Relaxed structures: SrBeSbH

A uniaxial stress strained SrBeSbH along [0001]. Positive strain is tensile. Indices refer to the conventional cell of the ordered crystal (P3m1). The atoms and the rest of the lattice relaxed, so that the only stress is the imposed one.

SrBeSbH (P3m1), relaxed in SOGGA11 (VASP):
{"group": "P3m1", "cell": {"a": 4.312, "c": 5.046}, "sites": [["Be", "1b", "1/3", "2/3", 0.4183], ["H", "1b", "1/3", "2/3", 0.1251], ["Sb", "1c", "2/3", "1/3", 0.5358], ["Sr", "1a", 0, 0, 0.0088]]}

SrBeSbH (P3m1), relaxed in LDA (our DFT code):
{"group": "P3m1", "cell": {"a": 4.151, "c": 4.761}, "sites": [["Be", "1b", "1/3", "2/3", 0.4174], ["H", "1b", "1/3", "2/3", 0.1111], ["Sb", "1c", "2/3", "1/3", 0.5414], ["Sr", "1a", 0, 0, 0.0182]]}

SrBeSbH (P3m1), relaxed in r2SCAN+rVV10 (VASP):
{"group": "P3m1", "cell": {"a": 4.236, "c": 4.903}, "sites": [["Be", "1b", "1/3", "2/3", 0.4142], ["H", "1b", "1/3", "2/3", 0.1171], ["Sb", "1c", "2/3", "1/3", 0.5407], ["Sr", "1a", 0, 0, 0.0161]]}

SrBeSbH (P3m1), -3% uniaxial strain along [0001], relaxed in HSE06 (our DFT code):
{"group": "P3m1", "cell": {"a": 4.243, "c": 4.771}, "sites": [["Be", "1b", "1/3", "2/3", 0.4165], ["H", "1b", "1/3", "2/3", 0.1128], ["Sb", "1c", "2/3", "1/3", 0.5411], ["Sr", "1a", 0, 0, 0.0177]]}

SrBeSbH (P3m1), -3% uniaxial strain along [0001], relaxed in PBEsol (VASP):
{"group": "P3m1", "cell": {"a": 4.223, "c": 4.69}, "sites": [["Be", "1b", "1/3", "2/3", 0.4195], ["H", "1b", "1/3", "2/3", 0.1074], ["Sb", "1c", "2/3", "1/3", 0.5425], ["Sr", "1a", 0, 0, 0.0186]]}

SrBeSbH (P3m1), -3% uniaxial strain along [0001], relaxed in r2SCAN (our DFT code):
{"group": "P3m1", "cell": {"a": 4.26, "c": 4.781}, "sites": [["Be", "1b", "1/3", "2/3", 0.4163], ["H", "1b", "1/3", "2/3", 0.114], ["Sb", "1c", "2/3", "1/3", 0.5411], ["Sr", "1a", 0, 0, 0.0167]]}

SrBeSbH (P3m1), -3% uniaxial strain along [0001], relaxed in SOGGA11 (VASP):
{"group": "P3m1", "cell": {"a": 4.332, "c": 4.895}, "sites": [["Be", "1b", "1/3", "2/3", 0.4207], ["H", "1b", "1/3", "2/3", 0.1202], ["Sb", "1c", "2/3", "1/3", 0.537], ["Sr", "1a", 0, 0, 0.0101]]}

SrBeSbH (P3m1), -3% uniaxial strain along [0001], relaxed in LDA (our DFT code):
{"group": "P3m1", "cell": {"a": 4.172, "c": 4.618}, "sites": [["Be", "1b", "1/3", "2/3", 0.4206], ["H", "1b", "1/3", "2/3", 0.1061], ["Sb", "1c", "2/3", "1/3", 0.5426], ["Sr", "1a", 0, 0, 0.0188]]}

SrBeSbH (P3m1), -3% uniaxial strain along [0001], relaxed in r2SCAN+rVV10 (VASP):
{"group": "P3m1", "cell": {"a": 4.257, "c": 4.756}, "sites": [["Be", "1b", "1/3", "2/3", 0.4168], ["H", "1b", "1/3", "2/3", 0.1125], ["Sb", "1c", "2/3", "1/3", 0.542], ["Sr", "1a", 0, 0, 0.0168]]}

SrBeSbH (P3m1), -1.5% uniaxial strain along [0001], relaxed in HSE06 (our DFT code):
{"group": "P3m1", "cell": {"a": 4.233, "c": 4.845}, "sites": [["Be", "1b", "1/3", "2/3", 0.4152], ["H", "1b", "1/3", "2/3", 0.1152], ["Sb", "1c", "2/3", "1/3", 0.5403], ["Sr", "1a", 0, 0, 0.0174]]}

SrBeSbH (P3m1), -1.5% uniaxial strain along [0001], relaxed in PBEsol (VASP):
{"group": "P3m1", "cell": {"a": 4.212, "c": 4.762}, "sites": [["Be", "1b", "1/3", "2/3", 0.4179], ["H", "1b", "1/3", "2/3", 0.1099], ["Sb", "1c", "2/3", "1/3", 0.5419], ["Sr", "1a", 0, 0, 0.0184]]}

SrBeSbH (P3m1), -1.5% uniaxial strain along [0001], relaxed in r2SCAN (our DFT code):
{"group": "P3m1", "cell": {"a": 4.249, "c": 4.855}, "sites": [["Be", "1b", "1/3", "2/3", 0.4149], ["H", "1b", "1/3", "2/3", 0.1164], ["Sb", "1c", "2/3", "1/3", 0.5405], ["Sr", "1a", 0, 0, 0.0164]]}

SrBeSbH (P3m1), -1.5% uniaxial strain along [0001], relaxed in SOGGA11 (VASP):
{"group": "P3m1", "cell": {"a": 4.322, "c": 4.971}, "sites": [["Be", "1b", "1/3", "2/3", 0.4195], ["H", "1b", "1/3", "2/3", 0.1227], ["Sb", "1c", "2/3", "1/3", 0.5364], ["Sr", "1a", 0, 0, 0.0094]]}

SrBeSbH (P3m1), -1.5% uniaxial strain along [0001], relaxed in LDA (our DFT code):
{"group": "P3m1", "cell": {"a": 4.161, "c": 4.689}, "sites": [["Be", "1b", "1/3", "2/3", 0.4189], ["H", "1b", "1/3", "2/3", 0.1086], ["Sb", "1c", "2/3", "1/3", 0.542], ["Sr", "1a", 0, 0, 0.0185]]}

SrBeSbH (P3m1), -1.5% uniaxial strain along [0001], relaxed in r2SCAN+rVV10 (VASP):
{"group": "P3m1", "cell": {"a": 4.246, "c": 4.829}, "sites": [["Be", "1b", "1/3", "2/3", 0.4155], ["H", "1b", "1/3", "2/3", 0.1148], ["Sb", "1c", "2/3", "1/3", 0.5414], ["Sr", "1a", 0, 0, 0.0164]]}

SrBeSbH (P3m1), +1.5% uniaxial strain along [0001], relaxed in HSE06 (our DFT code):
{"group": "P3m1", "cell": {"a": 4.214, "c": 4.993}, "sites": [["Be", "1b", "1/3", "2/3", 0.4127], ["H", "1b", "1/3", "2/3", 0.1197], ["Sb", "1c", "2/3", "1/3", 0.5386], ["Sr", "1a", 0, 0, 0.017]]}

SrBeSbH (P3m1), +1.5% uniaxial strain along [0001], relaxed in PBEsol (VASP):
{"group": "P3m1", "cell": {"a": 4.192, "c": 4.907}, "sites": [["Be", "1b", "1/3", "2/3", 0.415], ["H", "1b", "1/3", "2/3", 0.1147], ["Sb", "1c", "2/3", "1/3", 0.5405], ["Sr", "1a", 0, 0, 0.018]]}

SrBeSbH (P3m1), +1.5% uniaxial strain along [0001], relaxed in r2SCAN (our DFT code):
{"group": "P3m1", "cell": {"a": 4.229, "c": 5.002}, "sites": [["Be", "1b", "1/3", "2/3", 0.4126], ["H", "1b", "1/3", "2/3", 0.1207], ["Sb", "1c", "2/3", "1/3", 0.539], ["Sr", "1a", 0, 0, 0.0159]]}

SrBeSbH (P3m1), +1.5% uniaxial strain along [0001], relaxed in SOGGA11 (VASP):
{"group": "P3m1", "cell": {"a": 4.303, "c": 5.123}, "sites": [["Be", "1b", "1/3", "2/3", 0.4173], ["H", "1b", "1/3", "2/3", 0.1274], ["Sb", "1c", "2/3", "1/3", 0.5352], ["Sr", "1a", 0, 0, 0.0082]]}

SrBeSbH (P3m1), +1.5% uniaxial strain along [0001], relaxed in LDA (our DFT code):
{"group": "P3m1", "cell": {"a": 4.141, "c": 4.832}, "sites": [["Be", "1b", "1/3", "2/3", 0.4159], ["H", "1b", "1/3", "2/3", 0.1135], ["Sb", "1c", "2/3", "1/3", 0.5407], ["Sr", "1a", 0, 0, 0.018]]}

SrBeSbH (P3m1), +1.5% uniaxial strain along [0001], relaxed in r2SCAN+rVV10 (VASP):
{"group": "P3m1", "cell": {"a": 4.226, "c": 4.976}, "sites": [["Be", "1b", "1/3", "2/3", 0.4131], ["H", "1b", "1/3", "2/3", 0.1193], ["Sb", "1c", "2/3", "1/3", 0.54], ["Sr", "1a", 0, 0, 0.0158]]}

SrBeSbH (P3m1), +3% uniaxial strain along [0001], relaxed in HSE06 (our DFT code):
{"group": "P3m1", "cell": {"a": 4.205, "c": 5.066}, "sites": [["Be", "1b", "1/3", "2/3", 0.4116], ["H", "1b", "1/3", "2/3", 0.1218], ["Sb", "1c", "2/3", "1/3", 0.5377], ["Sr", "1a", 0, 0, 0.017]]}

SrBeSbH (P3m1), +3% uniaxial strain along [0001], relaxed in PBEsol (VASP):
{"group": "P3m1", "cell": {"a": 4.183, "c": 4.98}, "sites": [["Be", "1b", "1/3", "2/3", 0.4137], ["H", "1b", "1/3", "2/3", 0.1169], ["Sb", "1c", "2/3", "1/3", 0.5397], ["Sr", "1a", 0, 0, 0.0179]]}

SrBeSbH (P3m1), +3% uniaxial strain along [0001], relaxed in r2SCAN (our DFT code):
{"group": "P3m1", "cell": {"a": 4.22, "c": 5.076}, "sites": [["Be", "1b", "1/3", "2/3", 0.4115], ["H", "1b", "1/3", "2/3", 0.1227], ["Sb", "1c", "2/3", "1/3", 0.5381], ["Sr", "1a", 0, 0, 0.0158]]}

SrBeSbH (P3m1), +3% uniaxial strain along [0001], relaxed in SOGGA11 (VASP):
{"group": "P3m1", "cell": {"a": 4.295, "c": 5.198}, "sites": [["Be", "1b", "1/3", "2/3", 0.4163], ["H", "1b", "1/3", "2/3", 0.1296], ["Sb", "1c", "2/3", "1/3", 0.5345], ["Sr", "1a", 0, 0, 0.0077]]}

SrBeSbH (P3m1), +3% uniaxial strain along [0001], relaxed in LDA (our DFT code):
{"group": "P3m1", "cell": {"a": 4.132, "c": 4.904}, "sites": [["Be", "1b", "1/3", "2/3", 0.4146], ["H", "1b", "1/3", "2/3", 0.1157], ["Sb", "1c", "2/3", "1/3", 0.5399], ["Sr", "1a", 0, 0, 0.0179]]}

SrBeSbH (P3m1), +3% uniaxial strain along [0001], relaxed in r2SCAN+rVV10 (VASP):
{"group": "P3m1", "cell": {"a": 4.217, "c": 5.05}, "sites": [["Be", "1b", "1/3", "2/3", 0.412], ["H", "1b", "1/3", "2/3", 0.1213], ["Sb", "1c", "2/3", "1/3", 0.5392], ["Sr", "1a", 0, 0, 0.0156]]}

SrBeSbH (P3m1), +3% uniaxial strain along [0001], other dimensions held, relaxed in HSE06 (our DFT code):
{"group": "P3m1", "cell": {"a": 4.223, "c": 5.066}, "sites": [["Be", "1b", "1/3", "2/3", 0.4117], ["H", "1b", "1/3", "2/3", 0.1219], ["Sb", "1c", "2/3", "1/3", 0.5376], ["Sr", "1a", 0, 0, 0.017]]}

SrBeSbH (P3m1), +3% uniaxial strain along [0001], other dimensions held, relaxed in PBEsol (VASP):
{"group": "P3m1", "cell": {"a": 4.202, "c": 4.98}, "sites": [["Be", "1b", "1/3", "2/3", 0.4138], ["H", "1b", "1/3", "2/3", 0.1169], ["Sb", "1c", "2/3", "1/3", 0.5395], ["Sr", "1a", 0, 0, 0.0179]]}

SrBeSbH (P3m1), +3% uniaxial strain along [0001], other dimensions held, relaxed in r2SCAN (our DFT code):
{"group": "P3m1", "cell": {"a": 4.238, "c": 5.076}, "sites": [["Be", "1b", "1/3", "2/3", 0.4116], ["H", "1b", "1/3", "2/3", 0.1228], ["Sb", "1c", "2/3", "1/3", 0.538], ["Sr", "1a", 0, 0, 0.0158]]}

SrBeSbH (P3m1), +3% uniaxial strain along [0001], other dimensions held, relaxed in SOGGA11 (VASP):
{"group": "P3m1", "cell": {"a": 4.313, "c": 5.198}, "sites": [["Be", "1b", "1/3", "2/3", 0.4164], ["H", "1b", "1/3", "2/3", 0.1298], ["Sb", "1c", "2/3", "1/3", 0.5343], ["Sr", "1a", 0, 0, 0.0076]]}

SrBeSbH (P3m1), +3% uniaxial strain along [0001], other dimensions held, relaxed in LDA (our DFT code):
{"group": "P3m1", "cell": {"a": 4.152, "c": 4.904}, "sites": [["Be", "1b", "1/3", "2/3", 0.4147], ["H", "1b", "1/3", "2/3", 0.1157], ["Sb", "1c", "2/3", "1/3", 0.5398], ["Sr", "1a", 0, 0, 0.0179]]}

SrBeSbH (P3m1), +3% uniaxial strain along [0001], other dimensions held, relaxed in r2SCAN+rVV10 (VASP):
{"group": "P3m1", "cell": {"a": 4.236, "c": 5.05}, "sites": [["Be", "1b", "1/3", "2/3", 0.4121], ["H", "1b", "1/3", "2/3", 0.1214], ["Sb", "1c", "2/3", "1/3", 0.539], ["Sr", "1a", 0, 0, 0.0156]]}
